Relaxed structures: Ag3PS4

In Ag3PS4, one S atom in 16 (site 2 of 3) was replaced by Se, Sb or Te. All runs used one cell of 32 atoms, in which the atoms and the lattice relaxed.

Ag3PS4 (Pmn21), relaxed in r2SCAN (VASP):
{"group": "Pmn2_1", "cell": {"a": 7.632, "b": 6.879, "c": 6.533}, "sites": [["Ag", "2a", 0, 0.1442, 0.9984], ["Ag", "4b", 0.2266, 0.3019, 0.4503], ["P", "2a", 0, 0.807, 0.4747], ["S", "2a", 0, 0.0797, 0.6032], ["S", "2a", 0, 0.8075, 0.162], ["S", "4b", 0.2203, 0.6595, 0.5733]]}

Ag3PS4 (Pmn21), relaxed in N12 (VASP):
{"group": "Pmn2_1", "cell": {"a": 7.649, "b": 6.78, "c": 6.508}, "sites": [["Ag", "2a", 0, 0.1406, 0.9807], ["Ag", "4b", 0.2392, 0.3137, 0.4579], ["P", "2a", 0, 0.8148, 0.4763], ["S", "2a", 0, 0.0939, 0.5924], ["S", "2a", 0, 0.8117, 0.1649], ["S", "4b", 0.2192, 0.6707, 0.5777]]}

Se substituting for S (site 2 of 3) in Ag3PS4 (Pmn21), 1 in 16, relaxed in r2SCAN (VASP):
32
Lattice="0 6.9637 6.4829 0 -6.9373 6.4559 7.6371 0.0132 6.4694" pbc="T T T"
S 0 -0.452 2.479
P 0 1.401 3.364
Ag 1.651 -1.994 3.566
S 0 -5.655 5.483
Se 0 1.403 5.575
S 3.835 0.472 5.725
S 2.149 -2.405 6.01
S 2.164 4.51 6.052
Ag 0 -1.11 6.345
Ag 0 5.818 6.3
P 3.819 -1.364 6.647
Ag 2.174 -4.888 6.764
Ag 5.463 2.062 6.777
Ag 2.296 2.042 6.916
S 3.807 -1.305 8.691
S 3.83 5.645 8.705
S 0 -0.449 9.009
S 1.673 -4.492 9.208
S 5.964 2.459 9.221
S 5.965 -4.498 9.312
S 1.672 2.453 9.326
Ag 3.805 -5.848 9.517
Ag 3.832 1.102 9.53
P 0 1.391 9.924
Ag 5.986 -1.981 10.035
Ag 1.645 -2.026 10.067
Ag 5.992 4.925 10.08
S 3.802 0.485 12.195
S 5.488 -2.391 12.48
S 5.473 4.523 12.522
P 3.818 -1.351 13.116
Ag 5.342 2.055 13.386

Se substituting for S (site 2 of 3) in Ag3PS4 (Pmn21), 1 in 16, relaxed in PBEsol (VASP):
32
Lattice="0 6.8699 6.4114 0 -6.8353 6.3754 7.5284 0.0173 6.3934" pbc="T T T"
S 0 -0.513 2.436
P 0 1.35 3.321
Ag 1.667 -1.993 3.495
S 0 -5.579 5.457
Se 0 1.432 5.544
S 3.792 0.528 5.634
S 2.069 -2.34 5.916
S 2.111 4.441 5.983
Ag 0 5.74 6.245
Ag 0 -1.023 6.352
P 3.759 -1.315 6.564
Ag 2.129 -4.762 6.655
Ag 5.4 2.091 6.673
Ag 2.278 2.037 6.839
S 3.732 -1.286 8.624
S 3.796 5.566 8.642
S 0 -0.507 8.91
S 1.679 -4.434 9.072
S 5.849 2.419 9.09
S 5.849 -4.432 9.192
S 1.679 2.421 9.21
Ag 3.749 -5.777 9.41
Ag 3.779 1.075 9.428
P 0 1.351 9.812
Ag 5.861 -1.976 9.888
Ag 1.627 -2.049 9.953
Ag 5.901 4.804 9.971
S 3.736 0.545 12.027
S 5.459 -2.323 12.31
S 5.417 4.459 12.376
P 3.77 -1.298 12.958
Ag 5.25 2.055 13.232

Se substituting for S (site 2 of 3) in Ag3PS4 (Pmn21), 1 in 16, relaxed in N12 (VASP):
32
Lattice="0 6.8119 6.5444 0 -6.7884 6.5195 7.6653 0.0118 6.532" pbc="T T T"
S 0 -0.626 2.628
P 0 1.275 3.357
S 0 -5.546 5.465
Se 0 1.38 5.557
S 3.849 0.63 5.896
S 2.15 -2.219 6.014
Ag 0 5.792 6.637
Ag 2.01 -4.644 6.748
P 3.832 -1.25 6.677
Ag 0 -0.969 6.686
Ag 2.149 2.149 6.913
S 3.822 -1.265 8.706
S 3.843 5.535 8.719
S 1.68 -4.537 9.223
S 0 -0.619 9.22
S 5.986 2.263 9.235
S 1.681 2.268 9.352
Ag 3.808 -5.825 9.872
Ag 3.857 0.975 9.884
P 0 1.271 9.981
Ag 1.833 -2.136 10.078
Ag 5.829 -2.077 10.07
Ag 1.836 4.723 10.083
Ag 5.832 4.664 10.091
S 3.816 0.642 12.428
S 5.516 -2.207 12.546
S 2.171 -2.243 12.557
S 5.494 4.557 12.57
P 3.834 -1.239 13.209
Ag 5.655 -4.632 13.28
Ag 5.516 2.161 13.445
S 5.985 2.28 15.884

Sb substituting for S (site 2 of 3) in Ag3PS4 (Pmn21), 1 in 16, relaxed in r2SCAN (VASP):
32
Lattice="0 6.838 6.6975 0 -6.7506 6.6024 7.6992 0.0437 6.6499" pbc="T T T"
S 0 -0.612 2.484
P 0 1.285 3.271
Ag 1.918 -1.85 3.563
S 0 -5.705 5.59
Sb 0 1.995 5.693
S 3.905 0.65 5.976
S 1.995 -2.057 6.073
Ag 0 5.438 6.511
Ag 1.946 -4.512 6.719
P 3.76 -1.24 6.789
Ag 0 -0.45 6.816
Ag 2.198 1.832 7.323
S 3.679 -1.285 8.837
S 4.021 5.509 8.884
S 1.714 -4.48 9.222
S 5.986 2.315 9.27
S 0 -0.554 9.39
S 6.011 -4.423 9.641
S 1.688 2.372 9.689
Ag 3.783 -5.82 9.962
Ag 3.916 0.975 10.01
Ag 5.781 -1.806 10.213
P 0 1.311 10.254
Ag 1.639 -2.174 10.42
Ag 6.06 4.621 10.467
S 3.794 0.694 12.626
S 5.704 -2.013 12.723
S 2.351 -2.368 12.83
S 5.349 4.426 12.878
Ag 5.753 -4.469 13.369
P 3.939 -1.197 13.439
Ag 5.501 1.876 13.973

Sb substituting for S (site 2 of 3) in Ag3PS4 (Pmn21), 1 in 16, relaxed in PBEsol (VASP):
32
Lattice="0 6.7219 6.6202 0 -6.627 6.517 7.5888 0.0475 6.5686" pbc="T T T"
S 0 -0.683 2.412
P 0 1.216 3.212
Ag 1.95 -1.79 3.48
S 0 -5.618 5.562
Sb 0 2.036 5.611
S 3.858 0.715 5.898
S 1.922 -1.979 5.954
Ag 0 5.324 6.403
Ag 1.886 -4.377 6.619
P 3.699 -1.186 6.711
Ag 0 -0.414 6.737
Ag 2.143 1.796 7.261
S 3.551 -1.278 8.77
S 4.037 5.397 8.821
S 1.724 -4.413 9.084
S 5.864 2.261 9.135
S 0 -0.57 9.25
S 5.883 -4.315 9.538
S 1.705 2.359 9.59
Ag 3.733 -5.737 9.851
Ag 3.856 0.937 9.903
Ag 5.638 -1.742 10.049
P 0 1.297 10.136
Ag 1.527 -2.2 10.332
Ag 6.062 4.474 10.383
S 5.666 -1.932 12.523
S 3.731 0.762 12.466
S 2.304 -2.352 12.685
S 5.285 4.322 12.736
Ag 5.702 -4.329 13.188
P 3.89 -1.139 13.28
Ag 5.446 1.843 13.83

Sb substituting for S (site 2 of 3) in Ag3PS4 (Pmn21), 1 in 16, relaxed in N12 (VASP):
32
Lattice="0 6.7526 6.6788 0 -6.6434 6.5606 7.6904 0.0546 6.6197" pbc="T T T"
S 0 -0.667 2.52
P 0 1.231 3.221
Sb 0 2.102 5.576
S 1.997 -1.957 6.008
S 3.89 0.714 6.006
Ag 0 5.349 6.426
Ag 1.886 -4.381 6.647
P 3.74 -1.177 6.772
Ag 0 -0.358 6.78
Ag 2.093 1.811 7.287
S 3.595 -1.252 8.797
S 1.71 -4.461 9.137
S 5.98 2.237 9.196
S 0 -0.54 9.337
S 6.004 -4.368 9.591
S 1.686 2.33 9.65
Ag 3.762 -5.772 9.986
Ag 3.929 0.926 10.045
Ag 5.677 -1.755 10.116
P 0 1.306 10.204
Ag 2.013 4.943 10.175
Ag 1.489 -2.25 10.433
Ag 6.201 4.448 10.492
S 0 1.132 12.225
S 5.693 -1.902 12.628
S 3.801 0.769 12.625
S 2.372 -2.284 12.793
S 5.318 4.414 12.852
Ag 5.804 -4.326 13.267
P 3.95 -1.122 13.392
Ag 5.597 1.866 13.906
S 4.095 -1.198 15.417

Te substituting for S (site 2 of 3) in Ag3PS4 (Pmn21), 1 in 16, relaxed in r2SCAN (VASP):
32
Lattice="0 6.941 6.6054 0 -6.8776 6.5388 7.6854 0.0317 6.5721" pbc="T T T"
S 0 -0.515 2.489
P 0 1.369 3.295
Ag 1.792 -1.948 3.541
S 0 -5.678 5.549
Te 0 1.578 5.735
S 3.914 0.549 5.83
S 2.123 -2.264 6.025
S 2.231 4.484 6.17
Ag 0 5.708 6.434
Ag 2.099 -4.719 6.747
P 3.824 -1.3 6.714
Ag 0 -0.986 6.676
Ag 2.402 2.034 7.157
S 3.763 -1.278 8.763
S 3.922 5.631 8.797
S 1.688 -4.481 9.218
S 0 -0.509 9.266
S 5.997 2.428 9.251
S 6 -4.484 9.498
S 1.686 2.426 9.531
Ag 3.793 -5.84 9.733
Ag 3.892 1.07 9.767
Ag 5.893 -1.916 10.113
P 0 1.366 10.113
Ag 1.696 -2.096 10.267
Ag 5.989 4.813 10.301
S 3.771 0.581 12.402
S 5.562 -2.232 12.597
S 5.455 4.515 12.743
Ag 5.586 -4.688 13.319
P 3.861 -1.268 13.286
Ag 5.284 2.066 13.73

Te substituting for S (site 2 of 3) in Ag3PS4 (Pmn21), 1 in 16, relaxed in PBEsol (VASP):
32
Lattice="0 6.8368 6.5132 0 -6.7839 6.4576 7.5705 0.0265 6.4854" pbc="T T T"
S 0 -0.574 2.42
P 0 1.312 3.246
Ag 1.814 -1.914 3.456
S 0 -5.626 5.523
S 3.878 0.592 5.74
Te 0 1.618 5.683
S 2.039 -2.206 5.91
S 2.187 4.383 6.094
Ag 0 5.59 6.301
Ag 2.035 -4.598 6.648
P 3.756 -1.265 6.626
Ag 0 -0.913 6.61
Ag 2.383 2.001 7.082
S 3.653 -1.283 8.689
S 3.917 5.527 8.717
S 1.699 -4.436 9.089
S 0 -0.556 9.125
S 5.871 2.375 9.116
S 5.872 -4.413 9.387
S 1.698 2.397 9.415
Ag 3.737 -5.791 9.624
Ag 3.833 1.019 9.651
Ag 5.756 -1.887 9.941
P 0 1.329 9.982
Ag 1.615 -2.129 10.16
Ag 5.955 4.681 10.188
S 3.693 0.618 12.226
S 5.532 -2.18 12.395
S 5.384 4.41 12.58
Ag 5.536 -4.572 13.133
P 3.815 -1.239 13.112
Ag 5.187 2.027 13.568

Te substituting for S (site 2 of 3) in Ag3PS4 (Pmn21), 1 in 16, relaxed in N12 (VASP):
32
Lattice="0 6.8308 6.6049 0 -6.7662 6.536 7.6945 0.0323 6.5704" pbc="T T T"
S 0 -0.611 2.567
P 0 1.293 3.276
S 0 -5.608 5.512
Te 0 1.63 5.684
S 3.925 0.635 5.894
S 2.123 -2.141 6.006
Ag 0 5.65 6.584
Ag 1.993 -4.561 6.697
P 3.832 -1.233 6.697
Ag 0 -0.844 6.777
Ag 2.324 2.051 7.135
S 3.773 -1.248 8.731
S 3.921 5.551 8.765
S 1.689 -4.497 9.172
S 6.006 2.301 9.206
S 0 -0.598 9.318
S 1.682 2.318 9.506
Ag 3.792 -5.797 9.856
Ag 3.902 1.002 9.89
Ag 5.812 -1.951 10.088
P 0 1.289 10.091
Ag 1.882 4.847 10.122
Ag 1.8 -2.157 10.202
Ag 5.895 4.641 10.237
S 3.77 0.667 12.464
S 5.571 -2.108 12.577
S 2.238 -2.289 12.665
S 5.456 4.509 12.699
Ag 5.702 -4.529 13.267
P 3.862 -1.2 13.268
Ag 5.371 2.083 13.706
S 6.013 2.35 16.076
